Relaxed structures: SnSi3C2Ge2

One point defect at a time was put into SnSi3C2Ge2: C vacancy (site 1 of 4); Ge-on-Si antisite (site 1 of 6). The perfect cell has 48 atoms. Its lattice was held, and the atoms relaxed.

SnSi3C2Ge2 (P3m1), relaxed in r2SCAN+D3(BJ):
{"group": "P3m1", "cell": {"a": 3.591, "c": 23.992}, "sites": [["C", "1b", "1/3", "2/3", 0.733], ["C", "1c", "2/3", "1/3", 0.0763], ["C", "1c", "2/3", "1/3", 0.3352], ["C", "1c", "2/3", "1/3", 0.8353], ["Ge", "1b", "1/3", "2/3", 0.2159], ["Ge", "1b", "1/3", "2/3", 0.4752], ["Ge", "1b", "1/3", "2/3", 0.9566], ["Ge", "1c", "2/3", "1/3", 0.6128], ["Si", "1b", "1/3", "2/3", 0.6535], ["Si", "1b", "1/3", "2/3", 0.8579], ["Si", "1c", "2/3", "1/3", 0.2563], ["Si", "1c", "2/3", "1/3", 0.5145], ["Si", "1c", "2/3", "1/3", 0.7565], ["Si", "1c", "2/3", "1/3", 0.9975], ["Sn", "1b", "1/3", "2/3", 0.1072], ["Sn", "1b", "1/3", "2/3", 0.3662]]}

A neutral C vacancy (site 1 of 4) in SnSi3C2Ge2 (P3m1), 48-atom cell, relaxed in r2SCAN:
{"group": "P31m", "cell": {"a": 6.244, "c": 24.072}, "sites": [["C", "1a", 0, 0, 0.1654], ["C", "1a", 0, 0, 0.6663], ["C", "2b", "1/3", "2/3", 0.1638], ["C", "2b", "1/3", "2/3", 0.666], ["C", "2b", "1/3", "2/3", 0.9259], ["C", "3c", 0, 0.3345, 0.2669], ["Ge", "1a", 0, 0, 0.387], ["Ge", "2b", "1/3", "2/3", 0.3876], ["Ge", "3c", 0, 0.3041, 0.0411], ["Ge", "3c", 0, 0.3327, 0.5255], ["Ge", "3c", 0, 0.3341, 0.7866], ["Si", "1a", 0, 0, 0.2438], ["Si", "1a", 0, 0, 0.4856], ["Si", "1a", 0, 0, 0.7451], ["Si", "1a", 0, 0, 0.973], ["Si", "2b", "1/3", "2/3", 0.0031], ["Si", "2b", "1/3", "2/3", 0.2426], ["Si", "2b", "1/3", "2/3", 0.4861], ["Si", "2b", "1/3", "2/3", 0.7448], ["Si", "3c", 0, 0.3275, 0.1412], ["Si", "3c", 0, 0.3342, 0.3464], ["Sn", "3c", 0, 0.3285, 0.8972], ["Sn", "3c", 0, 0.3331, 0.6351]]}

A neutral C vacancy (site 1 of 4) in SnSi3C2Ge2 (P3m1), 48-atom cell, relaxed in PBEsol:
{"group": "P31m", "cell": {"a": 6.219, "c": 24.052}, "sites": [["C", "1a", 0, 0, 0.1656], ["C", "1a", 0, 0, 0.6661], ["C", "2b", "1/3", "2/3", 0.1637], ["C", "2b", "1/3", "2/3", 0.6653], ["C", "2b", "1/3", "2/3", 0.9265], ["C", "3c", 0, 0.3355, 0.2657], ["Ge", "1a", 0, 0, 0.3863], ["Ge", "2b", "1/3", "2/3", 0.3873], ["Ge", "3c", 0, 0.2986, 0.0424], ["Ge", "3c", 0, 0.3322, 0.5257], ["Ge", "3c", 0, 0.335, 0.7875], ["Si", "1a", 0, 0, 0.2439], ["Si", "1a", 0, 0, 0.4846], ["Si", "1a", 0, 0, 0.7449], ["Si", "1a", 0, 0, 0.9721], ["Si", "2b", "1/3", "2/3", 0.0038], ["Si", "2b", "1/3", "2/3", 0.2424], ["Si", "2b", "1/3", "2/3", 0.4855], ["Si", "2b", "1/3", "2/3", 0.744], ["Si", "3c", 0, 0.3282, 0.1426], ["Si", "3c", 0, 0.3346, 0.3448], ["Sn", "3c", 0, 0.3277, 0.8981], ["Sn", "3c", 0, 0.3327, 0.6351]]}

A neutral C vacancy (site 1 of 4) in SnSi3C2Ge2 (P3m1), 48-atom cell, relaxed in r2SCAN+D3(BJ):
{"group": "P31m", "cell": {"a": 6.221, "c": 23.992}, "sites": [["C", "1a", 0, 0, 0.1653], ["C", "1a", 0, 0, 0.6663], ["C", "2b", "1/3", "2/3", 0.1636], ["C", "2b", "1/3", "2/3", 0.666], ["C", "2b", "1/3", "2/3", 0.9258], ["C", "3c", 0, 0.3345, 0.2669], ["Ge", "1a", 0, 0, 0.3873], ["Ge", "2b", "1/3", "2/3", 0.3878], ["Ge", "3c", 0, 0.3023, 0.0409], ["Ge", "3c", 0, 0.3328, 0.5257], ["Ge", "3c", 0, 0.3339, 0.7868], ["Si", "1a", 0, 0, 0.2438], ["Si", "1a", 0, 0, 0.4858], ["Si", "1a", 0, 0, 0.7452], ["Si", "1a", 0, 0, 0.9718], ["Si", "2b", "1/3", "2/3", 0.0032], ["Si", "2b", "1/3", "2/3", 0.2425], ["Si", "2b", "1/3", "2/3", 0.4862], ["Si", "2b", "1/3", "2/3", 0.7449], ["Si", "3c", 0, 0.3269, 0.1409], ["Si", "3c", 0, 0.3342, 0.3465], ["Sn", "3c", 0, 0.3287, 0.8971], ["Sn", "3c", 0, 0.3331, 0.6352]]}

A neutral Ge-on-Si antisite (site 1 of 6) in SnSi3C2Ge2 (P3m1), 48-atom cell, relaxed in r2SCAN:
{"group": "P31m", "cell": {"a": 6.244, "c": 24.072}, "sites": [["C", "1a", 0, 0, 0.1648], ["C", "1a", 0, 0, 0.6624], ["C", "1a", 0, 0, 0.9238], ["C", "2b", "1/3", "2/3", 0.1648], ["C", "2b", "1/3", "2/3", 0.6645], ["C", "2b", "1/3", "2/3", 0.9245], ["C", "3c", 0, 0.333, 0.2669], ["Ge", "1a", 0, 0, 0.387], ["Ge", "1a", 0, 0, 0.7453], ["Ge", "2b", "1/3", "2/3", 0.3865], ["Ge", "3c", 0, 0.3329, 0.0438], ["Ge", "3c", 0, 0.3343, 0.524], ["Ge", "3c", 0, 0.3419, 0.7849], ["Si", "1a", 0, 0, 0.0028], ["Si", "1a", 0, 0, 0.2435], ["Si", "1a", 0, 0, 0.4854], ["Si", "2b", "1/3", "2/3", 0.0033], ["Si", "2b", "1/3", "2/3", 0.2435], ["Si", "2b", "1/3", "2/3", 0.4847], ["Si", "2b", "1/3", "2/3", 0.7431], ["Si", "3c", 0, 0.333, 0.3462], ["Si", "3c", 0, 0.333, 0.1425], ["Sn", "3c", 0, 0.3338, 0.633], ["Sn", "3c", 0, 0.3343, 0.8936]]}

A neutral Ge-on-Si antisite (site 1 of 6) in SnSi3C2Ge2 (P3m1), 48-atom cell, relaxed in PBEsol:
{"group": "P31m", "cell": {"a": 6.219, "c": 24.052}, "sites": [["C", "1a", 0, 0, 0.1649], ["C", "1a", 0, 0, 0.6622], ["C", "1a", 0, 0, 0.924], ["C", "2b", "1/3", "2/3", 0.1649], ["C", "2b", "1/3", "2/3", 0.6643], ["C", "2b", "1/3", "2/3", 0.9247], ["C", "3c", 0, 0.333, 0.2653], ["Ge", "1a", 0, 0, 0.3863], ["Ge", "1a", 0, 0, 0.745], ["Ge", "2b", "1/3", "2/3", 0.3858], ["Ge", "3c", 0, 0.3329, 0.0455], ["Ge", "3c", 0, 0.3344, 0.5241], ["Ge", "3c", 0, 0.3424, 0.7856], ["Si", "1a", 0, 0, 0.0029], ["Si", "1a", 0, 0, 0.2436], ["Si", "1a", 0, 0, 0.4845], ["Si", "2b", "1/3", "2/3", 0.0035], ["Si", "2b", "1/3", "2/3", 0.2436], ["Si", "2b", "1/3", "2/3", 0.4838], ["Si", "2b", "1/3", "2/3", 0.7428], ["Si", "3c", 0, 0.3329, 0.3442], ["Si", "3c", 0, 0.3331, 0.1448], ["Sn", "3c", 0, 0.3337, 0.633], ["Sn", "3c", 0, 0.3343, 0.8942]]}

A neutral Ge-on-Si antisite (site 1 of 6) in SnSi3C2Ge2 (P3m1), 48-atom cell, relaxed in r2SCAN+D3(BJ):
{"group": "P31m", "cell": {"a": 6.221, "c": 23.992}, "sites": [["C", "1a", 0, 0, 0.1648], ["C", "1a", 0, 0, 0.6624], ["C", "1a", 0, 0, 0.9237], ["C", "2b", "1/3", "2/3", 0.1647], ["C", "2b", "1/3", "2/3", 0.6645], ["C", "2b", "1/3", "2/3", 0.9244], ["C", "3c", 0, 0.333, 0.2668], ["Ge", "1a", 0, 0, 0.3872], ["Ge", "1a", 0, 0, 0.7453], ["Ge", "2b", "1/3", "2/3", 0.3867], ["Ge", "3c", 0, 0.3329, 0.0438], ["Ge", "3c", 0, 0.3343, 0.5242], ["Ge", "3c", 0, 0.342, 0.785], ["Si", "1a", 0, 0, 0.0027], ["Si", "1a", 0, 0, 0.2435], ["Si", "1a", 0, 0, 0.4854], ["Si", "2b", "1/3", "2/3", 0.0032], ["Si", "2b", "1/3", "2/3", 0.2435], ["Si", "2b", "1/3", "2/3", 0.4848], ["Si", "2b", "1/3", "2/3", 0.7431], ["Si", "3c", 0, 0.333, 0.3463], ["Si", "3c", 0, 0.333, 0.1424], ["Sn", "3c", 0, 0.3338, 0.633], ["Sn", "3c", 0, 0.3343, 0.8936]]}
